Relaxed structures: ScIn4AlN6

One point defect at a time was put into ScIn4AlN6: N vacancy (next to 3 In and 1 Sc); Sc-on-In antisite (site 4 of 4). The perfect cell has 36 atoms. Its lattice was held, and the atoms relaxed.

ScIn4AlN6 (C2), relaxed in HSE06:
{"group": "C2", "cell": {"a": 4.841, "b": 14.561, "c": 4.871, "beta": 90.03}, "sites": [["Al", "2a", 0, 0.0006, 0], ["In", "2a", 0, 0.3358, 0], ["In", "2a", 0, 0.6629, 0], ["In", "2b", 0, 0.5011, 0.5], ["In", "2b", 0, 0.8379, 0.5], ["N", "4c", 0.2227, 0.0767, 0.7672], ["N", "4c", 0.2299, 0.9251, 0.2276], ["N", "4c", 0.2448, 0.2478, 0.261], ["Sc", "2b", 0, 0.1622, 0.5]]}

A neutral N vacancy (next to 3 In and 1 Sc) in ScIn4AlN6 (C2), 36-atom cell, spin-polarized, relaxed in HSE06:
35
Lattice="-4.8422 0 -4.872 2.4191 7.2805 -4.87 2.4191 -7.2805 -4.87" pbc="T T T"
In 2.429 -0.004 -12.158
Sc 0.061 -2.348 -12.144
N -1.224 3.67 -11.035
N -1.052 -1.137 -10.896
N 1.112 1.105 -10.849
In 2.411 -2.349 -9.78
Al -2.422 -7.267 -9.73
Al 0.011 -0.008 -9.745
In -2.42 2.405 -9.741
In 2.375 2.404 -9.695
N -1.133 1.064 -8.654
N -1.112 -3.633 -8.555
N 1.087 -1.094 -8.584
N 3.724 1.113 -8.621
N -1.361 6.17 -8.584
N 1.129 3.651 -8.394
In -2.38 -4.902 -7.338
Sc 0.007 -2.37 -7.322
In -2.442 -0.036 -7.321
In 2.425 0.007 -7.293
In -0.146 2.35 -7.202
N 1.156 -3.623 -6.126
N -1.09 -1.138 -6.009
N -3.743 1.074 -5.993
N 1.101 1.097 -5.963
N 1.384 6.196 -6.003
In -2.33 2.367 -4.996
In -2.441 -2.374 -4.867
In 2.429 -2.394 -4.892
Al -0.002 -0.031 -4.87
N 1.072 -1.161 -3.752
N -1.103 1.086 -3.765
N 1.262 3.716 -3.57
Sc -0.025 -2.373 -2.426
In -0.001 2.373 -2.433

A neutral N vacancy (next to 3 In and 1 Sc) in ScIn4AlN6 (C2), 36-atom cell, spin-polarized, relaxed in PBEsol:
35
Lattice="-4.8402 0 -4.8764 2.4129 7.282 -4.8692 2.4129 -7.282 -4.8692" pbc="T T T"
Al -0.021 0.005 -14.6
In 2.408 -0.002 -12.164
Sc 0.043 -2.358 -12.142
N -1.238 3.679 -11.042
N -1.054 -1.133 -10.904
N 1.099 1.107 -10.85
Al 0.003 -0.004 -9.748
In -2.413 2.402 -9.747
In 2.365 2.412 -9.702
N 1.074 -1.124 -8.612
N -1.122 1.082 -8.633
N 3.708 1.111 -8.627
N -1.382 6.161 -8.58
N -1.125 -3.623 -8.545
N 1.136 3.669 -8.4
In -2.392 -4.902 -7.341
Sc -0.004 -2.372 -7.321
In -2.437 -0.043 -7.322
In 2.41 -0.005 -7.307
In -0.123 2.383 -7.194
N 1.148 -3.616 -6.136
N -1.084 -1.139 -6.01
N -3.736 1.07 -5.993
N 1.098 1.095 -5.965
N 1.363 6.184 -6.009
In -2.34 2.386 -4.98
In -2.444 -2.373 -4.873
In 2.42 -2.392 -4.894
Al -0.005 -0.031 -4.871
In 0.002 4.893 -4.907
N 1.068 -1.156 -3.752
N -1.107 1.088 -3.77
N 1.268 3.714 -3.558
Sc -0.019 -2.368 -2.433
In -0.005 2.368 -2.426

A neutral N vacancy (next to 3 In and 1 Sc) in ScIn4AlN6 (C2), 36-atom cell, spin-polarized, relaxed in r2SCAN:
35
Lattice="-4.8553 0 -4.8854 2.4207 7.2966 -4.8784 2.4207 -7.2966 -4.8784" pbc="T T T"
Al -0.013 0.01 -14.628
Sc 0.059 -2.356 -12.162
In 2.426 -0.003 -12.182
N -1.235 3.68 -11.062
N -1.055 -1.135 -10.917
N 1.103 1.104 -10.866
In 2.408 -2.366 -9.802
Al 0.004 -0.007 -9.764
In -2.431 2.409 -9.764
In 2.371 2.41 -9.712
N -1.137 1.065 -8.674
N -1.119 -3.638 -8.573
N 1.079 -1.096 -8.608
N 3.729 1.112 -8.641
N -1.376 6.185 -8.602
N 1.125 3.662 -8.408
In -2.388 -4.914 -7.356
Sc 0.002 -2.374 -7.338
In -2.452 -0.04 -7.339
In 2.424 0.004 -7.309
In -0.157 2.362 -7.211
N 1.152 -3.629 -6.141
N -1.091 -1.137 -6.02
N -3.757 1.071 -6.002
N 1.095 1.096 -5.973
N 1.385 6.212 -6.011
In -2.334 2.379 -5.014
In -2.45 -2.378 -4.88
In 2.43 -2.399 -4.902
Al -0.005 -0.032 -4.881
N 1.065 -1.161 -3.764
N -1.105 1.085 -3.78
N 1.267 3.727 -3.57
Sc -0.027 -2.376 -2.431
In -0.002 2.375 -2.437

A neutral Sc-on-In antisite (site 4 of 4) in ScIn4AlN6 (C2), 36-atom cell, relaxed in HSE06:
36
Lattice="-4.8422 0 -4.872 2.4191 7.2805 -4.87 2.4191 -7.2805 -4.87" pbc="T T T"
Sc -0.003 -2.368 -12.177
In 2.403 -0.009 -12.175
Sc -0.003 2.37 -12.177
N -1.21 3.643 -11.055
N -1.076 -1.124 -10.869
N 1.079 1.122 -10.873
In -2.412 2.39 -9.755
In -2.418 -2.379 -9.73
In 2.418 -2.373 -9.741
Al 0.007 -0.004 -9.743
Al 4.829 -0.004 -9.739
In 2.418 2.386 -9.741
N 1.084 -1.112 -8.603
N -1.113 1.09 -8.632
N 3.757 1.122 -8.608
N -1.349 6.157 -8.614
N 1.228 3.675 -8.469
N -1.215 -3.637 -8.428
Sc -0.001 -2.363 -7.308
In -2.422 -0.013 -7.307
In 2.433 -0.009 -7.306
In -0.004 2.361 -7.301
N 1.189 -3.606 -6.142
N -1.245 3.666 -6.132
N -1.079 -1.119 -6.007
N -3.732 1.09 -5.981
N 1.114 1.087 -5.979
N 1.332 6.168 -6.009
In -2.427 -2.379 -4.883
Al -0.001 -0.011 -4.871
In -2.433 2.39 -4.859
N -1.116 1.087 -3.762
N 1.077 -1.119 -3.734
N 1.242 3.666 -3.609
Sc -0.002 -2.363 -2.434
In 0.001 2.361 -2.44

A neutral Sc-on-In antisite (site 4 of 4) in ScIn4AlN6 (C2), 36-atom cell, relaxed in PBEsol:
36
Lattice="-4.8402 0 -4.8764 2.4129 7.282 -4.8692 2.4129 -7.282 -4.8692" pbc="T T T"
Sc -0.012 -2.37 -12.179
In 2.388 -0.012 -12.176
Sc -0.012 2.374 -12.179
N -1.216 3.646 -11.066
N -1.076 -1.127 -10.873
N 1.066 1.128 -10.877
In -2.414 2.393 -9.761
In -2.421 -2.382 -9.732
In 2.408 -2.374 -9.741
Al 0.002 -0.005 -9.745
Al 4.814 -0.005 -9.736
In 2.408 2.39 -9.741
N 1.073 -1.114 -8.6
N -1.118 1.089 -8.636
N 3.751 1.128 -8.604
N -1.361 6.155 -8.616
N 1.222 3.681 -8.466
N -1.221 -3.636 -8.423
Sc -0.007 -2.365 -7.31
In -2.425 -0.017 -7.31
In 2.428 -0.012 -7.306
In -0.01 2.362 -7.301
N 1.181 -3.601 -6.146
N -1.253 3.671 -6.136
N -1.077 -1.123 -6.012
N -3.732 1.089 -5.984
N 1.108 1.086 -5.979
N 1.331 6.168 -6.012
In -2.429 -2.382 -4.888
Al -0.005 -0.014 -4.872
In -2.436 2.393 -4.858
N -1.118 1.086 -3.764
N 1.068 -1.123 -3.731
N 1.243 3.671 -3.608
Sc -0.003 -2.365 -2.433
In 0 2.362 -2.442

A neutral Sc-on-In antisite (site 4 of 4) in ScIn4AlN6 (C2), 36-atom cell, relaxed in r2SCAN:
36
Lattice="-4.8553 0 -4.8854 2.4207 7.2966 -4.8784 2.4207 -7.2966 -4.8784" pbc="T T T"
Sc -0.012 -2.372 -12.202
In 2.398 -0.011 -12.199
Sc -0.012 2.375 -12.202
N -1.22 3.652 -11.082
N -1.08 -1.123 -10.89
N 1.069 1.123 -10.893
In -2.428 -2.385 -9.752
In 2.416 -2.378 -9.759
Al 0.001 -0.004 -9.764
Al 4.831 -0.004 -9.755
In -2.423 2.395 -9.777
In 2.416 2.392 -9.759
N -1.118 1.088 -8.655
N 1.075 -1.111 -8.623
N 3.763 1.123 -8.626
N -1.364 6.174 -8.636
N 1.225 3.686 -8.484
N -1.224 -3.644 -8.443
Sc -0.006 -2.367 -7.323
In -2.432 -0.015 -7.323
In 2.434 -0.011 -7.32
In -0.009 2.364 -7.316
N 1.186 -3.611 -6.156
N -1.253 3.677 -6.147
N -1.081 -1.119 -6.018
N -3.747 1.088 -5.992
N 1.108 1.085 -5.987
N 1.336 6.186 -6.017
In -2.436 -2.385 -4.895
Al -0.005 -0.013 -4.881
In -2.442 2.395 -4.869
N -1.118 1.085 -3.775
N 1.072 -1.119 -3.744
N 1.244 3.677 -3.614
Sc -0.003 -2.367 -2.438
In 0 2.364 -2.446
